Crystal record: MgY2SnN4 (I-42m)

MgY2SnN4 was modelled from MgGa2SnN4 (I-42m) by replacing Ga by Y.

The geometry is from r2SCAN (our DFT code, 500 eV cutoff) under symmetry constraints. Single-point runs followed with G0W0@r2SCAN (VASP). Values from PBEsol (our DFT code) follow a separate relaxation.

Computing times, on virtual CPUs of a shared AMD EPYC server
Method | k-points | One run
r2SCAN (our DFT code) | 8×8×8 | 52 s on 1 CPU
PBEsol (our DFT code) | 8×8×8 | 29 s on 1 CPU
HSE06 (our DFT code) | 4×4×4 | 58 s on 1 CPU
HSE12s (our DFT code) | 4×4×4 | 67 s on 1 CPU
G0W0@r2SCAN (VASP) | 4×4×4 | not given
evGW0@r2SCAN (VASP) | 3×3×3 | not given
One run is the wall time to compute the 8-atom cell from scratch, at fixed geometry with those k-points, plus any analysis of its bands, orbitals and charges, which differs between methods. Semilocal runs correct the energies, forces and stresses of HSE06 (our DFT code) and HSE12s (our DFT code) for a coarse k-mesh, and a single run's time leaves them out.

The G0W0@r2SCAN gap is rough, as its basis and k-mesh aren't fully converged.

data_MgY2SnN4
_symmetry_space_group_name_H-M 'I-42m'
_symmetry_Int_Tables_number 121
_cell_length_a 5.12
_cell_length_b 5.12
_cell_length_c 9.873
_cell_angle_alpha 90
_cell_angle_beta 90
_cell_angle_gamma 90
loop_
_atom_site_label
_atom_site_fract_x
_atom_site_fract_y
_atom_site_fract_z
N1 0.2436 0.2436 0.3845
Mg1 0 0 0
Y1 0 0.5 0.25
Sn1 0 0 0.5

Y has 4 N at 2.25 Å; Mg has 4 N at 2.18 Å; Sn has 4 N at 2.10 Å.

At 0 K, r2SCAN finds no imaginary vibration at the zone centre.

Band gap (eV): r2SCAN gives 1.38, G0W0@r2SCAN gives 1.99, PBEsol gives 0.93
Formation energy (eV/atom): r2SCAN gives −1.014, PBEsol gives −0.914
Volume per atom (Å³): r2SCAN gives 16.17, PBEsol gives 15.99
Mean static permittivity: r2SCAN gives 10.7, PBEsol gives 11.3
Bulk modulus (GPa): PBEsol gives 115
Harmonic-mean electron mass (m_e): r2SCAN gives 0.280, PBEsol gives 0.264

In r2SCAN the gap is indirect; the valence edge is mainly N p; the conduction edge is mainly N s and Y s. The self-consistent evGW0@r2SCAN in the program VASP gives a band gap of 2.05 eV. Local-orbital LDA in the program SIESTA disagrees on the formation energy, giving −1.296 eV/atom.